Relaxed structures: KNbO3

The amount of Sb in KNbO3 was varied, by putting it in place of one Nb atom in cells of 40 and 20 atoms. In each cell the atoms and the lattice relaxed.

KNbO3 (P4mm), relaxed in PBE0-1/3:
{"group": "P4mm", "cell": {"a": 3.947, "c": 4.098}, "sites": [["K", "1a", 0, 0, 0.9978], ["Nb", "1b", 0.5, 0.5, 0.4801], ["O", "1b", 0.5, 0.5, 0.0363], ["O", "2c", 0, 0.5, 0.5253]]}

Sb substituting for Nb in KNbO3 (P4mm), 12.5% Sb, relaxed in HSE06 (doubtful: the cells may differ in a second way, such as a distortion that only some of them made, so their differences needn't come from the stated change):
40
Lattice="-0.0085 0.0085 8.0277 7.9808 -0.0011 4.0054 -0.0097 7.9893 4.0223" pbc="T T T"
O 1.973 0.013 2.073
O 0.001 2.018 2.073
Sb 2.012 1.979 2.058
K 4.01 3.964 4.037
K 0.021 7.969 4.037
O 1.975 2.015 4.087
O 5.976 2.021 4.117
K 0.02 3.97 4.054
O 1.964 6.002 4.103
Nb 6.032 1.92 5.968
Nb 2.072 5.962 5.967
O 1.966 0.034 6.078
O 5.954 0.055 6.099
Nb 2.044 1.946 6.068
O 3.956 2.024 6.078
O 1.963 4.046 6.085
O 5.964 4.029 6.103
O 3.95 6.009 6.101
K 0.018 3.973 8.029
K 4.002 3.969 8.042
K 3.994 7.976 8.041
O 1.973 2.017 8.074
O 5.969 2.025 8.108
O 1.959 6.004 8.14
O 5.948 6.022 8.13
K 0.017 7.969 8.059
Nb 6.009 1.917 9.972
Nb 2.061 5.947 9.99
Nb 6.058 5.912 9.991
O 5.962 0.04 10.107
O 3.969 2.026 10.1
O 7.925 2.026 10.091
O 1.964 3.998 10.101
O 5.948 4.045 10.113
O 3.926 6.026 10.121
O 7.925 6.022 10.113
O 5.948 6.022 12.145
K 3.987 7.983 12.078
Nb 6.051 5.919 14.005
O 7.933 6.015 14.131

Sb substituting for Nb in KNbO3 (P4mm), 12.5% Sb, relaxed in PBEsol (doubtful: the cells may differ in a second way, such as a distortion that only some of them made, so their differences needn't come from the stated change):
40
Lattice="-0.0041 0.0041 8.0133 7.9731 0.0002 4.0027 -0.0039 7.9772 4.0107" pbc="T T T"
O 1.98 0.003 2.066
Sb 1.999 1.988 2.056
K 0.013 3.974 4.041
K 4.006 3.973 4.034
K 0.013 7.959 4.028
O 1.985 2.002 4.083
O 5.975 2.016 4.087
O 1.969 5.986 4.084
Nb 5.996 1.932 5.973
Nb 2.055 5.972 5.975
O 1.976 0.008 6.068
O 5.957 0.029 6.088
Nb 2.012 1.975 6.06
O 3.979 2.011 6.068
O 7.97 2.007 6.069
O 1.975 4.014 6.072
O 5.964 4.01 6.091
O 3.964 5.993 6.09
K 0.012 3.975 8.025
K 4.001 3.974 8.031
K 0.01 7.959 8.044
K 3.998 7.962 8.036
O 1.984 2.004 8.052
O 5.974 2.018 8.086
O 1.967 5.989 8.098
O 5.954 6.007 8.1
Nb 5.988 1.932 9.978
Nb 6.04 5.92 9.988
Nb 2.051 5.968 9.984
O 5.967 0.024 10.093
O 3.98 2.011 10.079
O 7.946 2.012 10.074
O 1.976 3.995 10.08
O 5.959 4.017 10.096
O 3.954 6.008 10.099
O 7.943 6.002 10.096
K 3.994 7.967 12.047
O 5.953 6.008 12.106
Nb 6.037 5.923 13.995
O 7.946 6.001 14.104

Sb substituting for Nb in KNbO3 (P4mm), 12.5% Sb, relaxed in r2SCAN (doubtful: the cells may differ in a second way, such as a distortion that only some of them made, so their differences needn't come from the stated change):
40
Lattice="-0.0059 0.0059 8.0378 7.996 -0.0005 4.013 -0.0064 8.0019 4.0247" pbc="T T T"
O 1.982 0.013 2.072
O 0.004 2.016 2.073
Sb 2.01 1.989 2.061
K 4.016 3.978 4.045
K 0.017 7.984 4.042
O 1.985 2.013 4.088
O 5.99 2.024 4.109
K 0.017 3.981 4.057
O 1.971 6.008 4.101
Nb 6.03 1.93 5.985
Nb 2.069 5.984 5.986
O 1.976 0.019 6.086
O 5.971 0.041 6.106
Nb 2.032 1.967 6.077
O 3.979 2.022 6.086
O 1.974 4.038 6.091
O 5.979 4.028 6.11
O 3.966 6.016 6.109
K 0.016 3.982 8.046
O 1.984 2.014 8.085
O 5.986 2.027 8.114
K 4.01 3.98 8.055
O 1.968 6.01 8.134
O 5.965 6.029 8.131
K 0.014 7.984 8.07
K 4.004 7.989 8.058
Nb 6.01 1.929 9.999
Nb 6.065 5.929 10.012
Nb 2.062 5.97 10.009
O 5.978 0.031 10.122
O 3.979 2.022 10.11
O 7.957 2.023 10.104
O 1.976 4 10.111
O 5.968 4.04 10.126
O 3.951 6.029 10.131
O 7.954 6.026 10.126
K 3.999 7.994 12.088
O 5.964 6.029 12.15
Nb 6.06 5.934 14.032
O 7.96 6.021 14.148

Sb substituting for Nb in KNbO3 (P4mm), 12.5% Sb, relaxed in r2SCAN+SOC (doubtful: the cells may differ in a second way, such as a distortion that only some of them made, so their differences needn't come from the stated change):
40
Lattice="-0.0059 0.0059 8.0379 7.9972 -0.0007 4.0132 -0.0066 8.003 4.0248" pbc="T T T"
O 1.983 0.014 2.072
O 0.004 2.017 2.073
Sb 2.01 1.989 2.061
K 4.017 3.978 4.045
K 0.017 7.985 4.042
O 1.986 2.013 4.087
O 5.991 2.024 4.11
K 0.017 3.982 4.057
O 1.971 6.009 4.101
Nb 6.031 1.93 5.985
Nb 2.069 5.985 5.985
O 1.977 0.019 6.086
O 5.972 0.041 6.107
Nb 2.032 1.967 6.077
O 3.98 2.022 6.086
O 1.975 4.038 6.091
O 5.98 4.029 6.11
O 3.967 6.017 6.109
K 0.016 3.983 8.046
O 1.984 2.015 8.086
O 5.987 2.027 8.114
K 4.011 3.981 8.055
O 1.968 6.01 8.134
O 5.966 6.03 8.131
K 0.014 7.985 8.07
K 4.005 7.99 8.058
Nb 6.011 1.929 9.999
Nb 6.065 5.93 10.012
Nb 2.062 5.971 10.01
O 5.979 0.031 10.122
O 3.979 2.022 10.11
O 7.957 2.023 10.104
O 1.976 4 10.111
O 5.969 4.04 10.127
O 3.951 6.03 10.132
O 7.955 6.026 10.127
K 4 7.995 12.088
O 5.965 6.03 12.151
Nb 6.06 5.935 14.031
O 7.961 6.021 14.148

Sb substituting for Nb in KNbO3 (P4mm), 12.5% Sb, relaxed in PBE0-1/3 (doubtful: the cells may differ in a second way, such as a distortion that only some of them made, so their differences needn't come from the stated change):
40
Lattice="-0.0082 0.0082 7.9923 7.949 -0.0008 3.9881 -0.009 7.9572 4.0042" pbc="T T T"
Sb 2.002 1.972 2.049
O 1.966 0.015 2.062
O 0.003 2.009 2.063
K 3.993 3.949 4.02
K 0.021 3.954 4.036
K 0.021 7.938 4.02
O 1.968 2.006 4.066
O 5.952 2.012 4.097
O 1.958 5.977 4.084
Nb 6.007 1.913 5.943
Nb 2.063 5.942 5.944
Nb 2.032 1.943 6.042
O 1.959 0.033 6.052
O 5.932 0.052 6.071
O 3.942 2.016 6.052
O 1.956 4.027 6.059
O 5.941 4.011 6.076
O 3.935 5.986 6.074
O 1.967 2.008 8.041
K 0.018 3.957 7.996
K 3.986 3.953 8.008
K 0.017 7.939 8.024
K 3.978 7.945 8.007
O 5.946 2.015 8.072
O 1.954 5.979 8.101
O 5.926 5.996 8.092
Nb 5.982 1.911 9.932
Nb 2.052 5.925 9.948
Nb 6.033 5.889 9.95
O 7.896 2.018 10.047
O 5.938 0.038 10.062
O 3.952 2.017 10.055
O 1.958 3.98 10.055
O 5.925 4.027 10.068
O 3.913 6 10.075
O 7.896 5.998 10.068
K 3.972 7.951 12.024
O 5.926 5.997 12.089
Nb 6.027 5.896 13.946
O 7.903 5.99 14.068

Sb substituting for Nb in KNbO3 (P4mm), 25% Sb, relaxed in HSE06 (doubtful):
{"group": "I4mm", "cell": {"a": 7.938, "c": 8.011}, "sites": [["K", "8c", 0.2498, 0.2498, 0.2541], ["Nb", "2a", 0, 0, 0.0074], ["Nb", "4b", 0, 0.5, 0.493], ["O", "2a", 0, 0, 0.258], ["O", "2a", 0, 0, 0.7589], ["O", "4b", 0, 0.5, 0.262], ["O", "8d", 0, 0.25, 0.0091], ["O", "8d", 0, 0.2504, 0.5088], ["Sb", "2a", 0, 0, 0.5076]]}

Sb substituting for Nb in KNbO3 (P4mm), 25% Sb, relaxed in PBEsol:
{"group": "I4mm", "cell": {"a": 7.957, "c": 7.996}, "sites": [["K", "8c", 0.2498, 0.2498, 0.2546], ["Nb", "2a", 0, 0, 0.0075], ["Nb", "4b", 0, 0.5, 0.4961], ["O", "2a", 0, 0, 0.2572], ["O", "2a", 0, 0, 0.7591], ["O", "4b", 0, 0.5, 0.2595], ["O", "8d", 0, 0.2501, 0.0087], ["O", "8d", 0, 0.2509, 0.5084], ["Sb", "2a", 0, 0, 0.5076]]}

Sb substituting for Nb in KNbO3 (P4mm), 25% Sb, relaxed in r2SCAN:
{"group": "I4mm", "cell": {"a": 7.966, "c": 8.018}, "sites": [["K", "8c", 0.2498, 0.2498, 0.2545], ["Nb", "2a", 0, 0, 0.0075], ["Nb", "4b", 0, 0.5, 0.4947], ["O", "2a", 0, 0, 0.2582], ["O", "2a", 0, 0, 0.7583], ["O", "4b", 0, 0.5, 0.2606], ["O", "8d", 0, 0.2501, 0.5085], ["O", "8d", 0, 0.2501, 0.0089], ["Sb", "2a", 0, 0, 0.5076]]}

Sb substituting for Nb in KNbO3 (P4mm), 25% Sb, relaxed in r2SCAN+SOC:
{"group": "I4mm", "cell": {"a": 7.967, "c": 8.018}, "sites": [["K", "8c", 0.2499, 0.2499, 0.2545], ["Nb", "2a", 0, 0, 0.0076], ["Nb", "4b", 0, 0.5, 0.4948], ["O", "2a", 0, 0, 0.2581], ["O", "2a", 0, 0, 0.7583], ["O", "4b", 0, 0.5, 0.2605], ["O", "8d", 0, 0.25, 0.5085], ["O", "8d", 0, 0.2501, 0.0089], ["Sb", "2a", 0, 0, 0.5076]]}

Sb substituting for Nb in KNbO3 (P4mm), 25% Sb, relaxed in PBE0-1/3:
{"group": "I4mm", "cell": {"a": 7.909, "c": 7.975}, "sites": [["K", "8c", 0.2498, 0.2498, 0.2542], ["Nb", "2a", 0, 0, 0.0075], ["Nb", "4b", 0, 0.5, 0.4933], ["O", "2a", 0, 0, 0.2582], ["O", "2a", 0, 0, 0.7586], ["O", "4b", 0, 0.5, 0.2618], ["O", "8d", 0, 0.25, 0.009], ["O", "8d", 0, 0.2502, 0.5087], ["Sb", "2a", 0, 0, 0.5077]]}
